Relaxed structures: RhCo2Ni3Al6

In RhCo2Ni3Al6, one Rh atom in 4 was replaced by Fe, Pd or Ir. All runs used one cell of 48 atoms, in which the atoms and the lattice relaxed.

Fe substituting for Rh in RhCo2Ni3Al6 (P4mm), 1 in 4, spin-polarized, relaxed in PBEsol:
{"group": "I4mm", "cell": {"a": 5.73, "c": 34.376}, "sites": [["Al", "8c", 0.2443, 0.2443, 0.29], ["Al", "8c", 0.2445, 0.2445, 0.3776], ["Al", "8c", 0.2487, 0.2487, 0.7065], ["Al", "8c", 0.2491, 0.2491, 0.9607], ["Al", "8c", 0.2499, 0.2499, 0.5419], ["Al", "8c", 0.2499, 0.2499, 0.1233], ["Co", "2a", 0, 0, 0.0009], ["Co", "2a", 0, 0, 0.0826], ["Co", "2a", 0, 0, 0.5007], ["Co", "2a", 0, 0, 0.5824], ["Co", "4b", 0, 0.5, 0.0009], ["Co", "4b", 0, 0.5, 0.0825], ["Fe", "2a", 0, 0, 0.3344], ["Ni", "2a", 0, 0, 0.1649], ["Ni", "2a", 0, 0, 0.2473], ["Ni", "2a", 0, 0, 0.4201], ["Ni", "2a", 0, 0, 0.6644], ["Ni", "2a", 0, 0, 0.7494], ["Ni", "2a", 0, 0, 0.9186], ["Ni", "4b", 0, 0.5, 0.1645], ["Ni", "4b", 0, 0.5, 0.2479], ["Ni", "4b", 0, 0.5, 0.4197], ["Rh", "2a", 0, 0, 0.8344], ["Rh", "4b", 0, 0.5, 0.3343]]}

Fe substituting for Rh in RhCo2Ni3Al6 (P4mm), 1 in 4, spin-polarized, relaxed in r2SCAN (doubtful):
{"group": "I4mm", "cell": {"a": 5.783, "c": 33.995}, "sites": [["Al", "8c", 0.2443, 0.2443, 0.3773], ["Al", "8c", 0.2443, 0.2443, 0.2897], ["Al", "8c", 0.2491, 0.2491, 0.7067], ["Al", "8c", 0.2495, 0.2495, 0.961], ["Al", "8c", 0.2499, 0.2499, 0.542], ["Al", "8c", 0.2499, 0.2499, 0.1233], ["Co", "2a", 0, 0, 0.0005], ["Co", "2a", 0, 0, 0.0835], ["Co", "2a", 0, 0, 0.5006], ["Co", "2a", 0, 0, 0.5834], ["Co", "4b", 0, 0.5, 0.0006], ["Co", "4b", 0, 0.5, 0.0834], ["Fe", "2a", 0, 0, 0.3335], ["Ni", "2a", 0, 0, 0.1659], ["Ni", "2a", 0, 0, 0.2471], ["Ni", "2a", 0, 0, 0.4194], ["Ni", "2a", 0, 0, 0.6657], ["Ni", "2a", 0, 0, 0.7489], ["Ni", "2a", 0, 0, 0.9178], ["Ni", "4b", 0, 0.5, 0.1657], ["Ni", "4b", 0, 0.5, 0.2478], ["Ni", "4b", 0, 0.5, 0.4188], ["Rh", "2a", 0, 0, 0.8336], ["Rh", "4b", 0, 0.5, 0.3336]]}

Pd substituting for Rh in RhCo2Ni3Al6 (P4mm), 1 in 4, spin-polarized, relaxed in PBEsol:
{"group": "I4mm", "cell": {"a": 5.718, "c": 34.825}, "sites": [["Al", "8c", 0.2474, 0.2474, 0.7876], ["Al", "8c", 0.2485, 0.2485, 0.8795], ["Al", "8c", 0.2496, 0.2496, 0.4619], ["Al", "8c", 0.2497, 0.2497, 0.2054], ["Al", "8c", 0.2499, 0.2499, 0.6231], ["Al", "8c", 0.2499, 0.2499, 0.0426], ["Co", "2a", 0, 0, 0.0021], ["Co", "2a", 0, 0, 0.083], ["Co", "2a", 0, 0, 0.5023], ["Co", "2a", 0, 0, 0.583], ["Co", "4b", 0, 0.5, 0.0021], ["Co", "4b", 0, 0.5, 0.0829], ["Ni", "2a", 0, 0, 0.1639], ["Ni", "2a", 0, 0, 0.2464], ["Ni", "2a", 0, 0, 0.4211], ["Ni", "2a", 0, 0, 0.6639], ["Ni", "2a", 0, 0, 0.7458], ["Ni", "2a", 0, 0, 0.9212], ["Ni", "4b", 0, 0.5, 0.1639], ["Ni", "4b", 0, 0.5, 0.2467], ["Ni", "4b", 0, 0.5, 0.4205], ["Pd", "2a", 0, 0, 0.3332], ["Rh", "2a", 0, 0, 0.8341], ["Rh", "4b", 0, 0.5, 0.3339]]}

Pd substituting for Rh in RhCo2Ni3Al6 (P4mm), 1 in 4, spin-polarized, relaxed in r2SCAN (doubtful):
{"group": "I4mm", "cell": {"a": 5.759, "c": 34.554}, "sites": [["Al", "8c", 0.2478, 0.2478, 0.7876], ["Al", "8c", 0.2481, 0.2481, 0.8796], ["Al", "8c", 0.2496, 0.2496, 0.4622], ["Al", "8c", 0.2497, 0.2497, 0.2055], ["Al", "8c", 0.2498, 0.2498, 0.0424], ["Al", "8c", 0.2499, 0.2499, 0.6227], ["Co", "2a", 0, 0, 0.0016], ["Co", "2a", 0, 0, 0.0833], ["Co", "2a", 0, 0, 0.5019], ["Co", "2a", 0, 0, 0.5832], ["Co", "4b", 0, 0.5, 0.0016], ["Co", "4b", 0, 0.5, 0.0832], ["Ni", "2a", 0, 0, 0.1641], ["Ni", "2a", 0, 0, 0.2462], ["Ni", "2a", 0, 0, 0.4206], ["Ni", "2a", 0, 0, 0.6642], ["Ni", "2a", 0, 0, 0.7459], ["Ni", "2a", 0, 0, 0.9208], ["Ni", "4b", 0, 0.5, 0.1643], ["Ni", "4b", 0, 0.5, 0.2468], ["Ni", "4b", 0, 0.5, 0.4201], ["Pd", "2a", 0, 0, 0.3339], ["Rh", "2a", 0, 0, 0.8341], ["Rh", "4b", 0, 0.5, 0.334]]}

Ir substituting for Rh in RhCo2Ni3Al6 (P4mm), 1 in 4, spin-polarized, relaxed in PBEsol:
{"group": "I4mm", "cell": {"a": 5.735, "c": 34.577}, "sites": [["Al", "8c", 0.2495, 0.2495, 0.879], ["Al", "8c", 0.2495, 0.2495, 0.7883], ["Al", "8c", 0.2499, 0.2499, 0.2057], ["Al", "8c", 0.2499, 0.2499, 0.4616], ["Al", "8c", 0.25, 0.25, 0.6231], ["Al", "8c", 0.25, 0.25, 0.0424], ["Co", "2a", 0, 0, 0.0017], ["Co", "2a", 0, 0, 0.0828], ["Co", "2a", 0, 0, 0.5017], ["Co", "2a", 0, 0, 0.5828], ["Co", "4b", 0, 0.5, 0.0017], ["Co", "4b", 0, 0.5, 0.0828], ["Ir", "2a", 0, 0, 0.334], ["Ni", "2a", 0, 0, 0.1641], ["Ni", "2a", 0, 0, 0.2469], ["Ni", "2a", 0, 0, 0.4204], ["Ni", "2a", 0, 0, 0.6641], ["Ni", "2a", 0, 0, 0.7468], ["Ni", "2a", 0, 0, 0.9205], ["Ni", "4b", 0, 0.5, 0.1641], ["Ni", "4b", 0, 0.5, 0.2468], ["Ni", "4b", 0, 0.5, 0.4205], ["Rh", "2a", 0, 0, 0.834], ["Rh", "4b", 0, 0.5, 0.334]]}

Ir substituting for Rh in RhCo2Ni3Al6 (P4mm), 1 in 4, spin-polarized, relaxed in r2SCAN (doubtful):
{"group": "I4mm", "cell": {"a": 5.771, "c": 34.376}, "sites": [["Al", "8c", 0.2496, 0.2496, 0.7883], ["Al", "8c", 0.2496, 0.2496, 0.8789], ["Al", "8c", 0.2499, 0.2499, 0.4618], ["Al", "8c", 0.2499, 0.2499, 0.2059], ["Al", "8c", 0.25, 0.25, 0.6228], ["Al", "8c", 0.25, 0.25, 0.0423], ["Co", "2a", 0, 0, 0.0012], ["Co", "2a", 0, 0, 0.0832], ["Co", "2a", 0, 0, 0.5013], ["Co", "2a", 0, 0, 0.5832], ["Co", "4b", 0, 0.5, 0.0013], ["Co", "4b", 0, 0.5, 0.0832], ["Ir", "2a", 0, 0, 0.3339], ["Ni", "2a", 0, 0, 0.1647], ["Ni", "2a", 0, 0, 0.2471], ["Ni", "2a", 0, 0, 0.4198], ["Ni", "2a", 0, 0, 0.6647], ["Ni", "2a", 0, 0, 0.747], ["Ni", "2a", 0, 0, 0.9199], ["Ni", "4b", 0, 0.5, 0.1646], ["Ni", "4b", 0, 0.5, 0.2469], ["Ni", "4b", 0, 0.5, 0.4199], ["Rh", "2a", 0, 0, 0.834], ["Rh", "4b", 0, 0.5, 0.334]]}
